Monoclinic Sr2Fe2F9 from first principles

The starting structure is that of Ba2CuAlF9 (P21), with Cu replaced by Fe, Al replaced by Fe, and Ba replaced by Sr.

Method
VASP relaxed the atoms and the lattice in PBE+U, with PBE PAW potentials (F, Fe_pv, Sr_sv), a 520 eV cutoff, Gaussian smearing of 0.05 eV, U = 5.3 eV on Fe d and 4×3×3 k-points along the computed cell's own vectors. r2SCAN was run once at that geometry, with no U, from the same starting spins. The spins are collinear and spin–orbit coupling is left out, so no moment has an orbital part. An atom's moment is the part within a sphere round it, so the atoms' moments needn't add up to the cell's. In a test, such moments on V to Ni lay typically 0.2 to 0.4 μB from measured ordered moments. In a test, a search of spin orders like the one below ended with antiparallel spins for three in four known antiferromagnets, and with parallel ones for seven in eight ferromagnets.

Computing times, on virtual CPUs of a shared Intel Xeon server
Method | k-points | Work | Runs | Total CPU time
PBE+U (VASP) | 4×3×3 | 1 cell of 26 atoms, relaxed | 8 | 15 h
r2SCAN (VASP) | 4×3×3 | 1 cell of 26 atoms, fixed geometry | 1 | 18 h
A total includes any relaxation, mostly from another method's geometry, and further runs for band edges, spin states, other properties or references, whose cells and meshes can differ.

The PBE+U formation energy is against the pure elements, each relaxed by the same method but with no U on Fe. It includes the fitted corrections of Wang et al. (2021) that the Materials Project uses: −0.462 eV for each F and −2.256 eV for each Fe. In a test on known compounds, such values lay typically 0.05 eV per atom from measured enthalpies, and over 0.18 in one case of ten. It doesn't show whether the crystal is stable against other compounds.

Results
Property | Method and value
Net spin moment of the 26-atom cell | PBE+U gives 2.00 μB, r2SCAN gives 1.10 μB
Formation energy | PBE+U gives −3.358 eV/atom
Volume | PBE+U gives 14.67 Å³ per atom

In PBE+U the state given has antiparallel spins that don't cancel, and a gap at the computed k-points. Its spins started with sizes of 5 μB on Fe. The crystal was first relaxed from a start with parallel spins, and two other patterns of signs were then tried at that geometry. The lower lay 14 meV per atom of Fe below the first state, so it was relaxed in its turn and is the one given. The first had parallel spins, with a net moment of 18.00 μB for this cell. An order that wasn't tried may lie lower. The relaxation kept the symmetry of the atoms and their starting spins. Any distortions of under 0.02 Å were then averaged out. r2SCAN reached another spin state than PBE+U did.

Structure
The crystal is monoclinic, P21 (No. 4), with a = 5.771 Å, b = 7.599 Å, c = 8.704 Å, β = 92.4°. These and the sites are of the conventional cell, and the computed one has 26 atoms.

Element | Site | Position | Spin moment in PBE+U (μB) | Spin moment in r2SCAN (μB)
F | 2a | 0.0561, 0.8772, 0.1624 | −0.02 | −0.04
F | 2a | 0.0169, 0.7211, 0.7116 | 0.08 | 0.08
F | 2a | 0.4295, 0.2800, 0.8063 | −0.02 | −0.05
F | 2a | 0.5279, 0.1547, 0.2782 | 0.09 | 0.09
F | 2a | 0.1441, 0.5210, 0.0823 | −0.04 | −0.08
F | 2a | 0.2410, 0.8070, 0.4598 | 0.04 | 0.02
F | 2a | 0.0841, 0.0713, 0.6295 | 0.06 | 0.05
F | 2a | 0.6472, 0.4295, 0.1075 | 0.11 | 0.12
F | 2a | 0.4262, 0.4806, 0.3868 | 0.05 | 0.03
Fe | 2a | 0.7102, 0.3694, 0.3163 | 4.41 | 4.16
Fe | 2a | 0.2578, 0.6739, 0.2496 | −3.76 | −3.84
Sr | 2a | 0.2096, 0.1880, 0.0433 | 0.00 | 0.00
Sr | 2a | 0.1813, 0.4263, 0.6163 | 0.00 | 0.00